Computed properties of Hf2TaRh3Zn6 (Cmm2)

This crystal was derived from TaRhZn2 (P4mm) by replacing 66.7% of the Ta by Hf in an ordered pattern.

Method
The geometry is from r2SCAN (500 eV cutoff) under symmetry constraints. Values from PBEsol and the machine-learned potential PET-MAD-S 1.6 follow a separate relaxation.

Computing times, on virtual CPUs of a shared AMD EPYC server
Method | k-points | One run
r2SCAN | 8×5×8 | 2.6 min on 1 CPU
PBEsol | 8×5×8 | 1.9 min on 1 CPU
r2SCAN+SOC | 8×5×8 | 2 min on 4 CPUs
PET-MAD-S 1.6 | n/a | under 1 s on 1 CPU
One run is the wall time to compute the 12-atom cell from scratch, at fixed geometry with those k-points, plus any analysis of its bands, orbitals and charges, which differs between methods.

The density of states is a broadened average over interpolated bands, and can be 20% or more from the value at the Fermi level itself.

Structure
{"space_group": "Cmm2 (No. 35)", "abc_angstrom": [4.321, 12.991, 6.571], "angles": [90, 90, 90], "sites": [["Zn", "4e", 0, 0.33, 0.4848], ["Zn", "2a", 0, 0, 0.4822], ["Zn", "4e", 0, 0.1634, 0.7111], ["Zn", "2b", 0, 0.5, 0.7024], ["Rh", "4e", 0, 0.165, 0.2502], ["Rh", "2b", 0, 0.5, 0.2552], ["Hf", "4e", 0, 0.3397, 0.0075], ["Ta", "2a", 0, 0, 0.9954]]}

Stability
At 0 K, PBEsol finds no imaginary vibration at the zone centre. Its r2SCAN energy of mixing from TaRhZn2 and HfRhZn2 in the P4mm structure is +10 meV/atom.

Properties
Property | Method and value
Formation energy (eV/atom) | r2SCAN gives −0.372, PBEsol gives −0.342, PET-MAD-S 1.6 gives −0.353
Volume per atom (Å³) | r2SCAN gives 15.37, PBEsol gives 15.12, PET-MAD-S 1.6 gives 15.38
Bulk modulus (GPa) | r2SCAN gives 140, PBEsol gives 143, PET-MAD-S 1.6 gives 128
Density of states within 0.4 eV of E_F (states/eV per atom) | r2SCAN gives 0.49, PBEsol gives 0.54

It has no band gap in r2SCAN, and the states at the Fermi level are mainly Hf d, Ta d and Rh d.